Sr2ZnAl (R3m)

Sr2ZnAl was derived from Sr2PdAl (R3m) by replacing Pd by Zn.

The geometry is from r2SCAN (500 eV cutoff) under symmetry constraints. Values from PBEsol follow a separate relaxation.

Computing times, on virtual CPUs of a shared AMD EPYC server
Method | k-points | One run
r2SCAN | 10×10×10 | 87 s on 1 CPU
PBEsol | 10×10×10 | 49 s on 1 CPU
r2SCAN+D3(BJ)-ATM+SOC | 10×10×10 | 2.1 min on 2 CPUs
HSE06 | 8×8×8 | 56 s on 6 CPUs
HISS+SOC | 8×8×8 | 3.2 min on 16 CPUs
One run is the wall time to compute the 4-atom cell from scratch, at fixed geometry with those k-points, plus any analysis of its bands, orbitals and charges, which differs between methods.

The plasma energy is the unscreened one, from the bands' slopes on the Fermi surface, which was sampled on a fine grid of its own, and not on the k-mesh. It is not the plasmon's energy, which is shifted by transitions between bands. Among metals that have been measured, Drude fits to optical data mostly come within 10% of such values for simple and noble metals. They are up to about 40% lower for transition metals and their compounds, and lower still for strongly correlated ones. The mean over directions is a root mean square. The resistivity is only the part that phonons cause in a perfect, ordered crystal, by the Boltzmann equation with harmonic phonons and no thermal expansion. In tests, half of 74 compounds measured 1.1 to 2 times r2SCAN's value, or 1.2 to 2.1 times PBEsol's, in part from their defects. A quarter measured more, carbides often several times as much, and a few about a third less than was computed. The mean over directions is the inverse of the mean conductivity, and is near a polycrystal's value.

The crystal is trigonal (R3m). Its primitive cell in POSCAR format:
Sr2ZnAl
1.0
4.4902 0 0
-2.2451 -3.8887 0
0 2.5924 -8.2551
Al Sr Zn
1 2 1
Direct
0.7547 0.5093 0.264
0.0002 0.0005 0.0007
0.1753 0.3506 0.5259
0.4209 0.8418 0.2627

Method | Formation energy (eV/atom) | Volume per atom (Å³) | Resistivity from phonons at 300 K (mean over directions), in μΩ cm | Drude plasma energy (mean over directions), in eV
r2SCAN | −0.218 | 36.04 | 38.1 | 3.57
PBEsol | −0.162 | 34.43 | 41.0 | 3.68

It has no band gap in r2SCAN. It has none in HSE06 or HISS+SOC either.

At 0 K, r2SCAN finds no imaginary vibration in a supercell of 256 atoms.